Relaxed structures: CoGa

Films of CoGa with (110) faces were cut to different thicknesses. Each has the bulk's composition, and bare surfaces. The in-plane lattice was held at the bulk's, and all atoms relaxed.

The (110) surface of CoGa (Pm-3m), 8.2 Å film, relaxed in PBE (GPAW):
8
Lattice="2.8908 0 0 0 4.0881 0 0 0 19.1148" pbc="T T F"
Ga 0 2.044 6.307
Co 1.445 0 6.598
Ga 0 0 8.543
Co 1.445 2.044 8.549
Co 1.445 0 10.566
Ga 0 2.044 10.572
Co 1.445 2.044 12.517
Ga 0 0 12.808
